Relaxed structures: Pt3SSe5

Sheets with different numbers of layers were taken from layered Pt3SSe5, stacked as in the bulk. Each sheet stands free in vacuum, and its atoms and in-plane lattice relaxed.

Pt3SSe5 (Cm), relaxed in PBE+D3(BJ) (VASP):
{"group": "Cm", "cell": {"a": 11.587, "b": 3.74, "c": 8.06, "beta": 92.63}, "sites": [["Pt", "2a", 0.0022, 0, 0.0029], ["Pt", "2a", 0.1659, 0.5, 0.3277], ["Pt", "2a", 0.3352, 0, 0.6664], ["S", "2a", 0.1922, 0, 0.1395], ["Se", "2a", 0.0365, 0.5, 0.8008], ["Se", "2a", 0.1351, 0, 0.5295], ["Se", "2a", 0.3021, 0.5, 0.8685], ["Se", "2a", 0.3673, 0.5, 0.4638], ["Se", "2a", 0.4636, 0, 0.201]]}

Pt3SSe5 (Cm), relaxed in LDA (SIESTA):
{"group": "Cm", "cell": {"a": 11.66, "b": 3.71, "c": 8.058, "beta": 93.72}, "sites": [["Pt", "2a", 0.0032, 0, 0.0031], ["Pt", "2a", 0.1661, 0.5, 0.3258], ["Pt", "2a", 0.3352, 0, 0.6669], ["S", "2a", 0.1913, 0, 0.1399], ["Se", "2a", 0.0373, 0.5, 0.8], ["Se", "2a", 0.1348, 0, 0.5297], ["Se", "2a", 0.3015, 0.5, 0.8701], ["Se", "2a", 0.3678, 0.5, 0.4636], ["Se", "2a", 0.4628, 0, 0.2009]]}

A sheet of Pt3SSe5 (Cm), 1 layer, relaxed in PBE+D3(BJ) (VASP):
9
Lattice="3.6751 0 0 -1.8375 9.5489 0 0 0 15.6228" pbc="T T F"
Se 0 4.28 6.428
Se 1.838 1.017 6.453
S 1.838 7.437 6.628
Pt 1.838 3.183 7.754
Pt 0 6.397 7.805
Pt 1.838 9.517 7.817
Se 0 2.122 9.094
Se 1.838 5.297 9.1
Se 0 8.494 9.19

A sheet of Pt3SSe5 (Cm), 1 layer, relaxed in LDA (SIESTA):
9
Lattice="3.6377 0 0 -1.8188 9.4581 0 0 0 15.6228" pbc="T T F"
Se 1.819 1.004 6.427
Se 0 4.242 6.399
S 1.819 7.369 6.634
Pt 1.819 3.152 7.746
Pt 0 6.342 7.799
Pt 1.819 9.422 7.816
Se 0 2.107 9.113
Se 1.819 5.241 9.121
Se 0 8.413 9.215

A sheet of Pt3SSe5 (Cm), 2 layers, relaxed in PBE+D3(BJ) (VASP):
18
Lattice="3.7016 0 0 -1.8508 9.6173 0 0 0 20.4277" pbc="T T F"
Se 1.851 1.042 6.377
Se 0 4.307 6.375
S 1.851 7.489 6.549
Pt 1.851 3.205 7.698
Pt 0 6.45 7.732
Pt 1.851 9.592 7.729
Se 0 2.126 8.999
Se 1.851 5.346 8.996
Se 0 8.57 9.065
Se 0 4.236 11.373
Se 1.851 7.499 11.355
S 1.851 1.08 11.514
Pt 0 0.033 12.669
Pt 1.851 3.168 12.691
Pt 0 6.405 12.651
Se 1.851 5.326 13.983
Se 0 8.555 13.967
Se 0 2.137 14.058

A sheet of Pt3SSe5 (Cm), 2 layers, relaxed in LDA (SIESTA):
18
Lattice="3.6695 0 0 -1.8348 9.5413 0 0 0 20.4277" pbc="T T F"
Se 1.835 1.038 6.353
Se 0 4.276 6.356
S 1.835 7.438 6.555
Pt 1.835 3.181 7.7
Pt 0 6.411 7.728
Pt 1.835 9.516 7.727
Se 0 2.111 9.026
Se 1.835 5.305 9.017
Se 0 8.512 9.089
Se 0 4.199 11.348
Se 1.835 7.433 11.335
S 1.835 1.07 11.507
Pt 0 6.348 12.648
Pt 0 0.037 12.652
Pt 1.835 3.131 12.682
Se 1.835 5.277 14.002
Se 0 8.485 13.984
Se 0 2.115 14.075
